Relaxed structures: Zn3SSe2

One point defect at a time was put into Zn3SSe2: S vacancy; Se-on-S antisite; Cu interstitial. The perfect cell has 24 atoms. Its lattice was held, and the atoms relaxed.

A neutral S vacancy in Zn3SSe2 (P3m1), 24-atom cell, relaxed in PBE (VASP):
23
Lattice="3.9871 -6.9058 0 -7.9741 0 0 0 0 -9.7861" pbc="T T T"
Zn -1.967 -3.474 -9.733
Zn 3.747 -6.773 -9.037
S 0.033 -6.874 -7.392
S 1.978 -3.506 -7.392
S -2.017 -3.445 -7.365
Zn -4.035 -4.845 -6.842
Zn -1.814 -0.997 -6.842
Zn -0.073 -4.567 -6.564
Zn -5.473 -1.449 -6.462
Se -3.986 -4.667 -4.275
Se -1.943 -1.128 -4.275
Se -0.02 -4.598 -4.059
Se -5.969 -1.163 -4.108
Zn 2.019 -5.775 -3.262
Zn -3.919 -2.347 -3.349
Zn -2.043 -5.745 -3.191
Zn -0.038 -2.272 -3.191
Se -3.988 -2.307 -0.855
Se 1.952 -5.737 -0.773
Se -2.191 -5.803 -0.688
Se -0.062 -2.115 -0.688
Zn -0.093 -6.875 -0.017
Zn 1.916 -3.396 -0.017

A neutral Se-on-S antisite in Zn3SSe2 (P3m1), 24-atom cell, relaxed in PBE (VASP):
{"group": "P3m1", "cell": {"a": 7.974, "c": 9.786}, "sites": [["S", "3d", 0.5002, 0.0004, 0.7491], ["Se", "1a", 0, 0, 0.7496], ["Se", "1b", "1/3", "2/3", 0.077], ["Se", "1c", "2/3", "1/3", 0.4235], ["Se", "3d", 0.1676, 0.3352, 0.4198], ["Se", "3d", 0.3359, 0.1679, 0.0819], ["Zn", "1a", 0, 0, 0.0005], ["Zn", "1b", "1/3", "2/3", 0.3289], ["Zn", "1c", "2/3", "1/3", 0.6759], ["Zn", "3d", 0.1715, 0.3431, 0.6731], ["Zn", "3d", 0.3343, 0.1672, 0.3345], ["Zn", "3d", 0.5001, 0.0002, 0.9899]]}

A neutral Cu interstitial in Zn3SSe2 (P3m1), 24-atom cell, relaxed in PBE (VASP):
{"group": "P3m1", "cell": {"a": 7.974, "c": 9.786}, "sites": [["Cu", "1a", 0, 0, 0.1873], ["S", "1b", "1/3", "2/3", 0.7446], ["S", "3d", 0.336, 0.168, 0.7601], ["Se", "1a", 0, 0, 0.4455], ["Se", "1c", "2/3", "1/3", 0.0909], ["Se", "3d", 0.1698, 0.3396, 0.0881], ["Se", "3d", 0.5009, 0.0019, 0.4305], ["Zn", "1a", 0, 0, 0.7035], ["Zn", "1b", "1/3", "2/3", 0.9807], ["Zn", "1c", "2/3", "1/3", 0.3419], ["Zn", "3d", 0.1671, 0.3341, 0.3467], ["Zn", "3d", 0.3368, 0.1684, 0.9989], ["Zn", "3d", 0.5014, 0.0027, 0.6847]]}
